Relaxed structures: MgGeN2

Biaxial strain was applied to MgGeN2 in the (0001) plane. Positive strain is tensile. Indices refer to the conventional cell of the ordered crystal (P3m1). The atoms and the rest of the lattice relaxed, so that the only stress is the imposed one.

MgGeN2 (P3m1), relaxed in AM05 (SIESTA):
{"group": "P3m1", "cell": {"a": 3.236, "c": 5.414}, "sites": [["Ge", "1c", "2/3", "1/3", 0.0282], ["Mg", "1a", 0, 0, 0.488], ["N", "1a", 0, 0, 0.8877], ["N", "1c", "2/3", "1/3", 0.3561]]}

MgGeN2 (P3m1), -0.75% biaxial strain in the (0001) plane, relaxed in PBEsol (Quantum ESPRESSO):
{"group": "P3m1", "cell": {"a": 3.185, "c": 5.394}, "sites": [["Ge", "1c", "2/3", "1/3", 0.0278], ["Mg", "1a", 0, 0, 0.4899], ["N", "1a", 0, 0, 0.8885], ["N", "1c", "2/3", "1/3", 0.3538]]}

MgGeN2 (P3m1), -0.75% biaxial strain in the (0001) plane, relaxed in r2SCAN+D3(BJ) (VASP):
{"group": "P3m1", "cell": {"a": 3.178, "c": 5.364}, "sites": [["Ge", "1c", "2/3", "1/3", 0.0268], ["Mg", "1a", 0, 0, 0.4897], ["N", "1a", 0, 0, 0.8875], ["N", "1c", "2/3", "1/3", 0.356]]}

MgGeN2 (P3m1), -0.75% biaxial strain in the (0001) plane, relaxed in AM05 (SIESTA):
{"group": "P3m1", "cell": {"a": 3.211, "c": 5.431}, "sites": [["Ge", "1c", "2/3", "1/3", 0.0288], ["Mg", "1a", 0, 0, 0.489], ["N", "1a", 0, 0, 0.8872], ["N", "1c", "2/3", "1/3", 0.355]]}

MgGeN2 (P3m1), +0.75% biaxial strain in the (0001) plane, relaxed in PBEsol (Quantum ESPRESSO):
{"group": "P3m1", "cell": {"a": 3.233, "c": 5.355}, "sites": [["Ge", "1c", "2/3", "1/3", 0.0269], ["Mg", "1a", 0, 0, 0.4876], ["N", "1a", 0, 0, 0.8895], ["N", "1c", "2/3", "1/3", 0.3561]]}

MgGeN2 (P3m1), +0.75% biaxial strain in the (0001) plane, relaxed in r2SCAN+D3(BJ) (VASP):
{"group": "P3m1", "cell": {"a": 3.226, "c": 5.324}, "sites": [["Ge", "1c", "2/3", "1/3", 0.0258], ["Mg", "1a", 0, 0, 0.4873], ["N", "1a", 0, 0, 0.8886], ["N", "1c", "2/3", "1/3", 0.3583]]}

MgGeN2 (P3m1), +0.75% biaxial strain in the (0001) plane, relaxed in AM05 (SIESTA):
{"group": "P3m1", "cell": {"a": 3.26, "c": 5.396}, "sites": [["Ge", "1c", "2/3", "1/3", 0.0277], ["Mg", "1a", 0, 0, 0.487], ["N", "1a", 0, 0, 0.8881], ["N", "1c", "2/3", "1/3", 0.3572]]}

MgGeN2 (P3m1), +1.5% biaxial strain in the (0001) plane, relaxed in PBEsol (Quantum ESPRESSO):
{"group": "P3m1", "cell": {"a": 3.257, "c": 5.335}, "sites": [["Ge", "1c", "2/3", "1/3", 0.0264], ["Mg", "1a", 0, 0, 0.4865], ["N", "1a", 0, 0, 0.89], ["N", "1c", "2/3", "1/3", 0.3572]]}

MgGeN2 (P3m1), +1.5% biaxial strain in the (0001) plane, relaxed in r2SCAN+D3(BJ) (VASP):
{"group": "P3m1", "cell": {"a": 3.25, "c": 5.303}, "sites": [["Ge", "1c", "2/3", "1/3", 0.0252], ["Mg", "1a", 0, 0, 0.4862], ["N", "1a", 0, 0, 0.8891], ["N", "1c", "2/3", "1/3", 0.3595]]}

MgGeN2 (P3m1), +1.5% biaxial strain in the (0001) plane, relaxed in AM05 (SIESTA):
{"group": "P3m1", "cell": {"a": 3.284, "c": 5.377}, "sites": [["Ge", "1c", "2/3", "1/3", 0.0273], ["Mg", "1a", 0, 0, 0.4859], ["N", "1a", 0, 0, 0.8885], ["N", "1c", "2/3", "1/3", 0.3583]]}

MgGeN2 (P3m1), +1.5% biaxial strain in the (0001) plane, other dimensions held, relaxed in PBEsol (Quantum ESPRESSO):
{"group": "P3m1", "cell": {"a": 3.257, "c": 5.374}, "sites": [["Ge", "1c", "2/3", "1/3", 0.0272], ["Mg", "1a", 0, 0, 0.4866], ["N", "1a", 0, 0, 0.8902], ["N", "1c", "2/3", "1/3", 0.356]]}

MgGeN2 (P3m1), +1.5% biaxial strain in the (0001) plane, other dimensions held, relaxed in r2SCAN+D3(BJ) (VASP):
{"group": "P3m1", "cell": {"a": 3.25, "c": 5.344}, "sites": [["Ge", "1c", "2/3", "1/3", 0.0261], ["Mg", "1a", 0, 0, 0.4863], ["N", "1a", 0, 0, 0.8894], ["N", "1c", "2/3", "1/3", 0.3583]]}

MgGeN2 (P3m1), +1.5% biaxial strain in the (0001) plane, other dimensions held, relaxed in AM05 (SIESTA):
{"group": "P3m1", "cell": {"a": 3.284, "c": 5.414}, "sites": [["Ge", "1c", "2/3", "1/3", 0.028], ["Mg", "1a", 0, 0, 0.4861], ["N", "1a", 0, 0, 0.8887], ["N", "1c", "2/3", "1/3", 0.3573]]}
